Relaxed structures: NiAu2Zn

The outermost plane of Au on both faces of a (110) film of NiAu2Zn was replaced by Cu, Pd or Ag. The film has 16 atoms in its cell. They relaxed, at the in-plane lattice that an earlier step gave it.

A (110) film of NiAu2Zn, about 8 Å thick, relaxed in PBEsol (our DFT code):
16
Lattice="7.0605 0 0 0 4.0322 0 0 0 19.0484" pbc="T T F"
Zn 5.693 0 6.374
Au 1.682 0 6.481
Au 4.001 2.016 6.465
Ni 7.006 2.016 6.722
Ni 0.01 0 8.488
Au 3.792 0 8.473
Au 1.757 2.016 8.504
Zn 5.6 2.016 8.614
Zn 5.6 0 10.434
Au 1.757 0 10.544
Ni 0.01 2.016 10.561
Au 3.792 2.016 10.576
Ni 7.006 0 12.326
Au 4.001 0 12.584
Au 1.682 2.016 12.567
Zn 5.693 2.016 12.675

A (110) film of NiAu2Zn, about 8 Å thick, relaxed in WC (SIESTA):
16
Lattice="7.0605 0 0 0 4.0322 0 0 0 19.0484" pbc="T T F"
Au 1.681 0 6.422
Zn 5.689 0 6.392
Au 3.962 2.016 6.414
Ni 7.01 2.016 6.685
Ni 0.005 0 8.471
Au 3.815 0 8.466
Au 1.752 2.016 8.497
Zn 5.627 2.016 8.588
Zn 5.627 0 10.46
Au 1.752 0 10.551
Ni 0.005 2.016 10.577
Au 3.815 2.016 10.582
Ni 7.01 0 12.364
Au 3.962 0 12.635
Au 1.681 2.016 12.626
Zn 5.689 2.016 12.657

A (110) film of NiAu2Zn, about 8 Å thick, with Cu for the outermost Au, relaxed in PBEsol (our DFT code):
16
Lattice="7.0605 0 0 0 4.0322 0 0 0 19.3003" pbc="T T F"
Cu 4.71 2.016 6.436
Zn 6.077 0 6.517
Cu 1.299 0 7.182
Ni 6.91 2.016 7.568
Au 3.739 0 7.674
Au 2.095 2.016 8.694
Zn 4.907 2.016 8.893
Ni 6.865 0 9.035
Ni 6.865 2.016 10.265
Zn 4.907 0 10.407
Au 2.095 0 10.606
Au 3.739 2.016 11.627
Ni 6.91 0 11.732
Cu 1.299 2.016 12.118
Zn 6.077 2.016 12.784
Cu 4.71 0 12.864

A (110) film of NiAu2Zn, about 8 Å thick, with Pd for the outermost Au, relaxed in PBEsol (our DFT code):
16
Lattice="7.0605 0 0 0 4.0322 0 0 0 19.3003" pbc="T T F"
Zn 5.74 0 6.569
Pd 1.543 0 6.689
Pd 4.103 2.016 6.705
Ni 7.005 2.016 6.967
Au 3.747 0 8.521
Au 1.831 2.016 8.594
Ni 0.046 0 8.695
Zn 5.527 2.016 8.78
Zn 5.527 0 10.52
Ni 0.046 2.016 10.605
Au 1.831 0 10.706
Au 3.747 2.016 10.78
Ni 7.005 0 12.334
Pd 4.103 0 12.595
Pd 1.543 2.016 12.611
Zn 5.74 2.016 12.731

A (110) film of NiAu2Zn, about 8 Å thick, with Pd for the outermost Au, relaxed in WC (SIESTA):
16
Lattice="7.0605 0 0 0 4.0322 0 0 0 19.3003" pbc="T T F"
Zn 5.715 0 6.571
Pd 1.551 0 6.652
Pd 4.075 2.016 6.684
Ni 7.015 2.016 6.908
Au 3.771 0 8.537
Au 1.81 2.016 8.588
Ni 0.035 0 8.668
Zn 5.568 2.016 8.746
Zn 5.568 0 10.555
Ni 0.035 2.016 10.632
Au 1.81 0 10.712
Au 3.771 2.016 10.764
Ni 7.015 0 12.393
Pd 4.075 0 12.616
Pd 1.551 2.016 12.648
Zn 5.715 2.016 12.729

A (110) film of NiAu2Zn, about 8 Å thick, with Ag for the outermost Au, relaxed in PBEsol (our DFT code):
16
Lattice="7.0605 0 0 0 4.0322 0 0 0 19.3003" pbc="T T F"
Ag 1.671 0 6.577
Zn 5.74 0 6.563
Ag 3.973 2.016 6.574
Ni 6.973 2.016 6.907
Au 3.781 0 8.55
Au 1.788 2.016 8.596
Ni 0.046 0 8.658
Zn 5.568 2.016 8.768
Zn 5.568 0 10.532
Ni 0.046 2.016 10.643
Au 1.788 0 10.704
Au 3.781 2.016 10.75
Ni 6.973 0 12.394
Ag 3.973 0 12.727
Ag 1.671 2.016 12.724
Zn 5.74 2.016 12.737

A (110) film of NiAu2Zn, about 8 Å thick, with Ag for the outermost Au, relaxed in WC (SIESTA):
16
Lattice="7.0605 0 0 0 4.0322 0 0 0 19.3003" pbc="T T F"
Ag 1.68 0 6.535
Ag 3.938 2.016 6.53
Zn 5.726 0 6.571
Ni 6.983 2.016 6.861
Ni 0.033 0 8.637
Au 3.804 0 8.554
Au 1.776 2.016 8.595
Zn 5.602 2.016 8.74
Zn 5.602 0 10.56
Au 1.776 0 10.705
Ni 0.033 2.016 10.663
Au 3.804 2.016 10.746
Ni 6.983 0 12.439
Zn 5.726 2.016 12.73
Ag 3.938 0 12.77
Ag 1.68 2.016 12.766
